Relaxed structures: TaW2MoS8

In TaW2MoS8, one S atom in 32 (site 1 of 8) was replaced by P, As or Se. All runs used one cell of 48 atoms, in which the atoms and the lattice relaxed.

TaW2MoS8 (Cm), relaxed in r2SCAN+D3(BJ):
{"group": "Cm", "cell": {"a": 25.14, "b": 3.211, "c": 5.566, "beta": 102.79}, "sites": [["Mo", "2a", 0.125, 0, 0.4571], ["S", "2a", 0.0621, 0.5, 0.2278], ["S", "2a", 0.0622, 0, 0.7297], ["S", "2a", 0.1878, 0, 0.8551], ["S", "2a", 0.1879, 0.5, 0.3538], ["S", "2a", 0.3108, 0, 0.6477], ["S", "2a", 0.312, 0.5, 0.1413], ["S", "2a", 0.438, 0.5, 0.2672], ["S", "2a", 0.4392, 0, 0.776], ["Ta", "2a", 0.375, 0.5, 0.5457], ["W", "2a", 0.125, 0.5, 0.9596], ["W", "2a", 0.375, 0, 0.039]]}

TaW2MoS8 (started in Cm), relaxed in rVV10 (doubtful: it relaxed to a cell whose proportions differ from the given one's by over 8%):
48
Lattice="-1.1739 -6.5122 5.5213 1.1732 -6.5122 -5.5214 12.657 1.6287 -0.197" pbc="T T T"
Ta 10.426 -4.884 -4.538
W 3.997 -4.884 -3.967
S 2.272 -6.512 -3.368
S 8.49 -8.14 -2.984
S 8.49 -4.884 -2.984
S 5.329 -6.512 -2.718
S 5.329 -3.256 -2.718
S 11.562 -8.14 -2.331
S 11.562 -4.884 -2.331
S 11.562 -1.628 -2.331
W 9.832 -9.768 -1.746
W 9.832 -6.512 -1.746
W 9.832 -3.256 -1.746
Mo 3.406 -9.768 -1.192
Mo 3.406 -6.512 -1.192
Mo 3.406 -3.256 -1.192
S 1.68 -11.396 -0.6
S 1.68 -8.14 -0.6
S 1.68 -4.884 -0.6
S 1.68 -1.628 -0.6
S 7.887 -9.768 -0.269
S 7.887 -6.512 -0.269
S 7.887 -3.256 -0.269
S 7.887 0.001 -0.269
S 4.742 -11.396 0.05
S 4.743 -8.14 0.05
S 4.743 -4.884 0.05
S 4.743 -1.628 0.05
S 11.009 -9.768 0.394
S 11.009 -6.512 0.394
S 11.009 -3.256 0.394
S 11.009 0 0.394
Ta 9.252 -8.14 0.983
Ta 9.252 -4.884 0.983
Ta 9.252 -1.628 0.984
W 2.823 -8.14 1.554
W 2.823 -4.884 1.554
W 2.824 -1.628 1.555
S 1.098 -9.768 2.153
S 1.098 -6.512 2.153
S 1.098 -3.256 2.153
S 7.316 -8.14 2.537
S 7.317 -4.884 2.537
S 4.156 -6.512 2.804
S 4.156 -3.256 2.804
S 10.388 -4.884 3.191
W 8.659 -6.512 3.775
Mo 2.233 -6.512 4.329

P substituting for S (site 1 of 8) in TaW2MoS8 (Cm), 1 in 32, relaxed in r2SCAN+D3(BJ):
48
Lattice="-1.1586 -6.435 5.4526 1.1601 -6.4352 -5.4524 12.4973 1.6073 -0.1959" pbc="T T T"
Ta 10.289 -4.828 -4.486
W 3.959 -4.83 -3.91
S 2.259 -6.436 -3.32
S 8.384 -8.038 -2.943
S 8.383 -4.835 -2.943
P 5.28 -6.435 -2.669
S 5.258 -3.214 -2.685
S 11.406 -8.047 -2.304
S 11.405 -4.826 -2.305
S 11.401 -1.61 -2.307
W 9.701 -9.653 -1.725
W 9.707 -6.436 -1.724
W 9.7 -3.22 -1.726
Mo 3.372 -9.665 -1.175
Mo 3.37 -6.435 -1.174
Mo 3.371 -3.206 -1.175
S 1.679 -11.273 -0.594
S 1.675 -8.058 -0.59
S 1.674 -4.813 -0.59
S 1.677 -1.598 -0.594
S 7.786 -9.655 -0.269
S 7.786 -6.437 -0.278
S 7.786 -3.218 -0.269
S 7.786 -0.001 -0.268
S 4.676 -8.05 0.049
S 4.676 -4.821 0.049
S 4.682 -11.269 0.051
S 4.681 -1.602 0.051
S 10.86 -9.654 0.385
S 10.864 -6.436 0.387
S 10.86 -3.218 0.384
S 10.859 0 0.385
Ta 9.13 -8.045 0.961
Ta 9.13 -4.828 0.961
Ta 9.13 -1.609 0.966
W 2.788 -8.047 1.536
W 2.788 -4.824 1.536
W 2.799 -1.606 1.543
S 1.1 -9.651 2.138
S 1.099 -6.436 2.125
S 1.099 -3.22 2.138
S 7.227 -8.045 2.505
S 7.227 -4.827 2.505
S 4.099 -6.435 2.757
S 4.098 -3.222 2.768
S 10.242 -4.826 3.145
W 8.544 -6.436 3.728
Mo 2.216 -6.435 4.266

P substituting for S (site 1 of 8) in TaW2MoS8 (Cm), 1 in 32, relaxed in rVV10 (doubtful: it relaxed to a cell whose proportions differ from the given one's by over 8%):
48
Lattice="-1.175 -6.525 5.5294 1.1767 -6.5251 -5.5292 12.6076 1.6297 -0.2131" pbc="T T T"
Ta 10.387 -4.896 -4.557
W 3.996 -4.898 -3.968
S 2.27 -6.525 -3.37
S 8.452 -8.151 -2.998
S 8.451 -4.903 -2.998
P 5.338 -6.525 -2.708
S 5.315 -3.258 -2.725
S 11.525 -8.16 -2.348
S 11.524 -4.894 -2.348
S 11.52 -1.633 -2.35
W 9.792 -9.789 -1.764
W 9.799 -6.527 -1.762
W 9.791 -3.265 -1.765
Mo 3.4 -9.8 -1.194
Mo 3.399 -6.525 -1.194
Mo 3.399 -3.25 -1.194
S 1.682 -11.43 -0.606
S 1.678 -8.17 -0.602
S 1.677 -4.88 -0.602
S 1.681 -1.62 -0.606
S 7.848 -9.79 -0.283
S 7.849 -6.527 -0.292
S 7.848 -3.264 -0.283
S 7.848 -0.002 -0.282
S 4.732 -11.426 0.049
S 4.725 -8.162 0.047
S 4.725 -4.887 0.047
S 4.73 -1.624 0.048
S 10.967 -9.79 0.38
S 10.97 -6.527 0.382
S 10.966 -3.263 0.379
S 10.966 -0.001 0.379
Ta 9.211 -8.158 0.968
Ta 9.211 -4.896 0.967
Ta 9.211 -1.632 0.973
W 2.808 -8.158 1.554
W 2.808 -4.891 1.554
W 2.82 -1.627 1.562
S 1.095 -9.785 2.165
S 1.093 -6.525 2.152
S 1.094 -3.264 2.165
S 7.277 -8.158 2.527
S 7.277 -4.895 2.527
S 4.14 -6.525 2.794
S 4.139 -3.267 2.804
S 10.344 -4.895 3.179
W 8.617 -6.527 3.766
Mo 2.228 -6.525 4.324

As substituting for S (site 1 of 8) in TaW2MoS8 (Cm), 1 in 32, relaxed in r2SCAN+D3(BJ):
48
Lattice="-1.1602 -6.4396 5.4561 1.1615 -6.4398 -5.456 12.519 1.6086 -0.1949" pbc="T T T"
Ta 10.312 -4.831 -4.489
W 3.954 -4.817 -3.924
S 2.288 -6.44 -3.318
S 8.41 -8.046 -2.944
S 8.409 -4.836 -2.944
S 5.252 -3.212 -2.69
As 5.422 -6.44 -2.639
S 11.427 -8.053 -2.304
S 11.428 -4.828 -2.305
S 11.422 -1.61 -2.306
W 9.723 -9.661 -1.724
W 9.73 -6.44 -1.723
W 9.722 -3.221 -1.725
Mo 3.365 -9.669 -1.18
Mo 3.36 -6.44 -1.16
Mo 3.364 -3.211 -1.18
S 1.673 -11.278 -0.599
S 1.667 -8.063 -0.591
S 1.666 -4.817 -0.591
S 1.672 -1.602 -0.599
S 7.806 -9.661 -0.267
S 7.811 -6.441 -0.274
S 7.807 -3.22 -0.267
S 7.806 -0.001 -0.265
S 4.676 -11.273 0.044
S 4.675 -1.608 0.044
S 4.668 -8.056 0.051
S 4.667 -4.824 0.051
S 10.882 -9.661 0.387
S 10.885 -6.441 0.39
S 10.88 -3.22 0.386
S 10.881 0 0.387
Ta 9.151 -8.051 0.965
Ta 9.15 -4.831 0.964
Ta 9.152 -1.61 0.967
W 2.779 -8.051 1.536
W 2.778 -4.829 1.536
W 2.793 -1.624 1.532
S 1.091 -9.657 2.136
S 1.09 -6.44 2.127
S 1.09 -3.223 2.136
S 7.246 -8.05 2.509
S 7.246 -4.831 2.509
S 4.09 -6.44 2.758
S 4.091 -3.228 2.766
S 10.261 -4.83 3.15
W 8.562 -6.44 3.733
Mo 2.208 -6.44 4.268

As substituting for S (site 1 of 8) in TaW2MoS8 (Cm), 1 in 32, relaxed in rVV10 (doubtful: it relaxed to a cell whose proportions differ from the given one's by over 8%):
48
Lattice="-1.1765 -6.5301 5.5326 1.1781 -6.5303 -5.5325 12.6312 1.631 -0.2115" pbc="T T T"
Ta 10.412 -4.9 -4.559
W 3.99 -4.884 -3.984
S 2.299 -6.53 -3.368
S 8.481 -8.16 -2.997
S 8.48 -4.905 -2.997
As 5.496 -6.53 -2.679
S 5.308 -3.257 -2.731
S 11.548 -8.167 -2.347
S 11.549 -4.896 -2.348
S 11.542 -1.633 -2.348
W 9.815 -9.798 -1.761
W 9.825 -6.532 -1.76
W 9.814 -3.267 -1.763
Mo 3.392 -9.805 -1.2
Mo 3.389 -6.53 -1.179
Mo 3.391 -3.255 -1.2
S 1.675 -11.437 -0.612
S 1.67 -8.176 -0.604
S 1.669 -4.885 -0.604
S 1.673 -1.624 -0.612
S 7.871 -9.797 -0.281
S 7.877 -6.532 -0.287
S 7.871 -3.266 -0.281
S 7.87 -0.002 -0.279
S 4.724 -11.43 0.042
S 4.716 -8.169 0.048
S 4.716 -4.891 0.048
S 4.723 -1.63 0.042
S 10.99 -9.798 0.383
S 10.993 -6.532 0.386
S 10.989 -3.266 0.382
S 10.99 0 0.381
Ta 9.234 -8.166 0.973
Ta 9.233 -4.899 0.972
Ta 9.235 -1.633 0.973
W 2.812 -1.646 1.549
W 2.798 -8.163 1.554
W 2.798 -4.897 1.554
S 1.084 -9.791 2.162
S 1.084 -6.53 2.154
S 1.083 -3.269 2.162
S 7.298 -8.164 2.532
S 7.297 -4.899 2.532
S 4.13 -6.53 2.795
S 4.13 -3.273 2.802
S 10.364 -4.899 3.184
W 8.637 -6.532 3.772
Mo 2.22 -6.53 4.325

Se substituting for S (site 1 of 8) in TaW2MoS8 (Cm), 1 in 32, relaxed in r2SCAN+D3(BJ):
48
Lattice="-1.1586 -6.4308 5.451 1.1581 -6.4308 -5.4511 12.5911 1.6081 -0.1736" pbc="T T T"
Ta 10.371 -4.823 -4.467
W 3.964 -4.804 -3.925
S 2.295 -6.431 -3.316
S 8.469 -8.04 -2.926
S 8.469 -4.821 -2.926
S 5.267 -3.203 -2.683
Se 5.423 -6.431 -2.645
S 11.484 -8.039 -2.285
S 11.485 -4.823 -2.285
S 11.484 -1.607 -2.284
W 9.784 -9.647 -1.704
W 9.784 -6.43 -1.704
W 9.784 -3.214 -1.704
Mo 3.373 -9.645 -1.179
Mo 3.375 -6.431 -1.153
Mo 3.373 -3.216 -1.178
S 1.674 -11.252 -0.592
S 1.671 -8.039 -0.588
S 1.671 -4.823 -0.588
S 1.674 -1.609 -0.592
S 7.866 -9.646 -0.248
S 7.87 -6.431 -0.245
S 7.867 -3.215 -0.248
S 7.866 0 -0.247
S 4.692 -11.247 0.039
S 4.692 -1.614 0.039
S 4.686 -8.044 0.062
S 4.686 -4.818 0.062
S 10.942 -9.646 0.406
S 10.941 -6.431 0.406
S 10.942 -3.215 0.405
S 10.942 0.001 0.405
Ta 9.213 -8.039 0.986
Ta 9.212 -4.822 0.986
Ta 9.213 -1.607 0.984
W 2.792 -8.037 1.539
W 2.792 -4.825 1.539
W 2.806 -1.627 1.526
S 1.097 -9.646 2.127
S 1.094 -6.431 2.131
S 1.097 -3.215 2.127
S 7.306 -8.038 2.525
S 7.306 -4.823 2.525
S 4.106 -6.431 2.768
S 4.109 -3.228 2.768
S 10.325 -4.824 3.167
W 8.624 -6.431 3.747
Mo 2.215 -6.431 4.274

Se substituting for S (site 1 of 8) in TaW2MoS8 (Cm), 1 in 32, relaxed in rVV10 (doubtful: it relaxed to a cell whose proportions differ from the given one's by over 8%):
48
Lattice="-1.1749 -6.5208 5.5283 1.1744 -6.5208 -5.5284 12.6883 1.6307 -0.1931" pbc="T T T"
Ta 10.457 -4.891 -4.541
W 3.999 -4.87 -3.985
S 2.306 -6.52 -3.367
S 8.525 -8.153 -2.983
S 8.526 -4.888 -2.983
Se 5.489 -6.52 -2.684
S 5.323 -3.247 -2.725
S 11.59 -8.152 -2.33
S 11.591 -4.89 -2.331
S 11.59 -1.629 -2.329
W 9.862 -9.783 -1.743
W 9.863 -6.521 -1.743
W 9.862 -3.259 -1.743
Mo 3.4 -9.78 -1.199
Mo 3.402 -6.52 -1.172
Mo 3.4 -3.261 -1.199
S 1.675 -11.41 -0.606
S 1.672 -8.151 -0.601
S 1.672 -4.889 -0.601
S 1.675 -1.631 -0.606
S 7.916 -9.781 -0.264
S 7.921 -6.521 -0.26
S 7.916 -3.261 -0.264
S 7.915 0 -0.264
S 4.739 -11.405 0.035
S 4.74 -1.636 0.035
S 4.733 -8.156 0.06
S 4.733 -4.884 0.06
S 11.038 -9.782 0.399
S 11.036 -6.521 0.399
S 11.037 -3.261 0.398
S 11.038 0 0.398
Ta 9.282 -8.153 0.991
Ta 9.281 -4.889 0.991
Ta 9.283 -1.63 0.987
W 2.825 -1.65 1.543
W 2.81 -8.149 1.556
W 2.81 -4.892 1.557
S 1.089 -9.781 2.154
S 1.087 -6.52 2.157
S 1.089 -3.26 2.154
S 7.345 -8.151 2.546
S 7.345 -4.891 2.546
S 4.145 -6.52 2.804
S 4.148 -3.273 2.804
S 10.415 -4.892 3.199
W 8.686 -6.521 3.785
Mo 2.226 -6.52 4.33
